Relaxed structures: BaWO4

The amount of Mg in BaWO4 was varied, by putting it in place of one W atom in cells of 48 and 24 atoms. In each cell the atoms and the lattice relaxed.

BaWO4 (I41/a), relaxed in HISS:
{"group": "I4_1/a", "origin": 2, "cell": {"a": 5.639, "c": 12.597}, "sites": [["Ba", "4a", 0, 0.25, 0.125], ["O", "16f", 0.125, 0.0219, 0.7032], ["W", "4b", 0, 0.25, 0.625]]}

Mg substituting for W in BaWO4 (I41/a), 12.5% Mg, spin-polarized, relaxed in r2SCAN:
{"group": "I-4", "cell": {"a": 8.015, "c": 25.47}, "sites": [["Ba", "4e", 0, 0, 0.2478], ["Ba", "4f", 0, 0.5, 0.5002], ["Ba", "8g", 0.2438, 0.7493, 0.6239], ["Mg", "2c", 0, 0.5, 0.25], ["O", "8g", 0.0492, 0.8222, 0.5391], ["O", "8g", 0.052, 0.8228, 0.0391], ["O", "8g", 0.056, 0.2994, 0.2909], ["O", "8g", 0.0578, 0.3247, 0.7892], ["O", "8g", 0.0682, 0.2024, 0.1624], ["O", "8g", 0.0695, 0.6976, 0.4156], ["O", "8g", 0.0745, 0.6969, 0.9144], ["O", "8g", 0.0816, 0.1936, 0.6647], ["W", "2a", 0, 0, 0], ["W", "2b", 0, 0, 0.5], ["W", "2d", 0, 0.5, 0.75], ["W", "8g", 0.2464, 0.2528, 0.1238]]}

Mg substituting for W in BaWO4 (I41/a), 12.5% Mg, spin-polarized, relaxed in PBEsol:
{"group": "I-4", "cell": {"a": 7.961, "c": 25.09}, "sites": [["Ba", "4e", 0, 0, 0.2481], ["Ba", "4f", 0, 0.5, 0.5007], ["Ba", "8g", 0.245, 0.7524, 0.6249], ["Mg", "2c", 0, 0.5, 0.25], ["O", "8g", 0.0439, 0.2961, 0.292], ["O", "8g", 0.0478, 0.8202, 0.5399], ["O", "8g", 0.0507, 0.8205, 0.0398], ["O", "8g", 0.0558, 0.3226, 0.7899], ["O", "8g", 0.0645, 0.2041, 0.163], ["O", "8g", 0.0679, 0.699, 0.4164], ["O", "8g", 0.0723, 0.6995, 0.9145], ["O", "8g", 0.0794, 0.1957, 0.6657], ["W", "2a", 0, 0, 0], ["W", "2b", 0, 0, 0.5], ["W", "2d", 0, 0.5, 0.75], ["W", "8g", 0.2455, 0.253, 0.1241]]}

Mg substituting for W in BaWO4 (I41/a), 12.5% Mg, spin-polarized, relaxed in HSE06:
{"group": "I-4", "cell": {"a": 8.037, "c": 25.577}, "sites": [["Ba", "4e", 0, 0, 0.2501], ["Ba", "4f", 0, 0.5, 0.0021], ["Ba", "8g", 0.2439, 0.2484, 0.8737], ["Mg", "2b", 0, 0, 0.5], ["O", "8g", 0.051, 0.3237, 0.7887], ["O", "8g", 0.0532, 0.3243, 0.2887], ["O", "8g", 0.0579, 0.8259, 0.0388], ["O", "8g", 0.0617, 0.7996, 0.5399], ["O", "8g", 0.0702, 0.701, 0.4121], ["O", "8g", 0.0711, 0.1962, 0.6651], ["O", "8g", 0.0756, 0.1958, 0.1642], ["O", "8g", 0.0827, 0.693, 0.914], ["W", "2a", 0, 0, 0], ["W", "2c", 0, 0.5, 0.25], ["W", "2d", 0, 0.5, 0.75], ["W", "8g", 0.2467, 0.7523, 0.3736]]}

Mg substituting for W in BaWO4 (I41/a), 12.5% Mg, spin-polarized, relaxed in HISS:
{"group": "I-4", "cell": {"a": 8.015, "c": 25.34}, "sites": [["Ba", "4e", 0, 0, 0.2478], ["Ba", "4f", 0, 0.5, 0.0002], ["Ba", "8g", 0.2442, 0.7474, 0.6235], ["Mg", "2c", 0, 0.5, 0.25], ["O", "8g", 0.0484, 0.8235, 0.5389], ["O", "8g", 0.0503, 0.824, 0.0389], ["O", "8g", 0.0552, 0.3256, 0.789], ["O", "8g", 0.0616, 0.2999, 0.2902], ["O", "8g", 0.0706, 0.6991, 0.4153], ["O", "8g", 0.0713, 0.203, 0.1621], ["O", "8g", 0.0752, 0.6977, 0.9148], ["O", "8g", 0.0814, 0.1958, 0.664], ["W", "2a", 0, 0, 0], ["W", "2b", 0, 0, 0.5], ["W", "2d", 0, 0.5, 0.75], ["W", "8g", 0.2476, 0.2521, 0.1234]]}

Mg substituting for W in BaWO4 (I41/a), 25% Mg, spin-polarized, relaxed in r2SCAN:
24
Lattice="0.1951 6.3561 -3.909 0.1951 -6.3561 -3.909 -8.0685 0 0.5073" pbc="T T T"
O -2.232 -0.598 -7.069
Ba -0.667 1.557 -6.777
O -7.17 -0.598 -5.979
O -4.324 0.602 -5.128
O -5.367 -2.812 -4.926
O -1.137 3.679 -4.871
O -0.393 -2.677 -4.775
W -6.921 -1.846 -4.743
Ba -2.857 -1.535 -4.538
W -2.677 4.51 -4.396
O -1.253 0.721 -4.234
O -4.231 3.544 -4.213
O -6.465 -0.878 -3.313
O -3.43 -3.779 -3.025
Mg -0.862 2.132 -2.868
O -2.647 3.073 -2.683
W -4.896 -4.718 -2.615
Ba -4.896 1.417 -2.615
O -7.146 3.073 -2.546
O -6.363 -3.779 -2.205
O -3.328 -0.878 -1.916
O -0.471 0.721 -1.503
Ba -6.936 -1.535 -0.691
O -5.469 0.602 -0.101

Mg substituting for W in BaWO4 (I41/a), 25% Mg, spin-polarized, relaxed in PBEsol (doubtful: this method may have relaxed the cell to another structure than the given one):
24
Lattice="0.2571 6.3093 -3.7781 0.2571 -6.3093 -3.7781 -8.0992 0 0.6167" pbc="T T T"
O -2.093 -0.576 -6.766
Ba -0.562 1.523 -6.535
O -7.131 -0.576 -5.686
O -4.217 0.609 -4.869
O -1.076 3.624 -4.674
O -5.221 -2.791 -4.58
O -0.306 -2.685 -4.618
W -6.85 -1.868 -4.492
Ba -2.697 -1.481 -4.29
W -2.631 4.441 -4.182
O -4.26 3.519 -4.095
O -0.968 0.59 -3.812
O -6.331 -0.903 -3.074
O -3.351 -3.751 -2.876
Mg -0.82 2.279 -2.757
O -2.7 3.091 -2.598
W -4.869 -4.623 -2.448
Ba -4.869 1.422 -2.448
O -7.039 3.091 -2.299
O -6.388 -3.751 -2.021
O -3.407 -0.903 -1.822
O -0.672 0.59 -1.701
Ba -7.042 -1.481 -0.606
O -5.521 0.609 -0.027

Mg substituting for W in BaWO4 (I41/a), 25% Mg, spin-polarized, relaxed in HISS (doubtful: this method may have relaxed the cell to another structure than the given one):
24
Lattice="-0.0264 6.3719 -4.026 -0.0264 -6.3719 -4.026 -8.0634 0 0.0654" pbc="T T T"
O -2.648 -0.567 -7.657
O -7.524 -0.567 -6.352
O -4.652 0.621 -5.603
O -5.74 -2.604 -5.436
O -1.601 3.8 -5.381
W -7.12 -1.597 -4.977
Ba -3.127 -1.59 -5.036
W -3.026 4.775 -5.006
Ba -7.018 4.782 -4.947
O -0.481 -2.572 -4.667
O -1.53 0.57 -4.621
O -4.405 3.768 -4.548
O -6.693 -0.636 -3.554
O -3.659 -3.775 -3.414
O -7.48 2.592 -3.434
W -5.059 -4.763 -2.979
Ba -1.028 -4.724 -3.011
Ba -5.059 1.533 -2.979
Mg -1.028 1.581 -3.011
O -6.46 -3.775 -2.543
O -2.639 2.592 -2.523
O -3.426 -0.636 -2.403
O -0.526 0.57 -1.402
O -5.467 0.621 -0.354
